Relaxed structures: SiC

In SiC, one Si atom in 16 (site 2 of 2) was replaced by B or Sb. All runs used one cell of 32 atoms, in which the atoms and the lattice relaxed.

B substituting for Si (site 2 of 2) in SiC (P63mc), 1 in 16, relaxed in PBE (Quantum ESPRESSO):
{"group": "P3m1", "cell": {"a": 6.139, "c": 10.08}, "sites": [["B", "1a", 0, 0, 0.6834], ["C", "1a", 0, 0, 0.0018], ["C", "1a", 0, 0, 0.5141], ["C", "1b", "1/3", "2/3", 0.75], ["C", "1c", "2/3", "1/3", 0.25], ["C", "3d", 0.1662, 0.3324, 0.2517], ["C", "3d", 0.3139, 0.157, 0.746], ["C", "3d", 0.5001, 0.0002, 0.5009], ["C", "3d", 0.5003, 0.0007, 0.9996], ["Si", "1a", 0, 0, 0.1882], ["Si", "1b", "1/3", "2/3", 0.9372], ["Si", "1c", "2/3", "1/3", 0.4377], ["Si", "3d", 0.1646, 0.3292, 0.4409], ["Si", "3d", 0.3296, 0.1648, 0.9342], ["Si", "3d", 0.5, 0, 0.1879], ["Si", "3d", 0.5006, 0.0013, 0.6874]]}
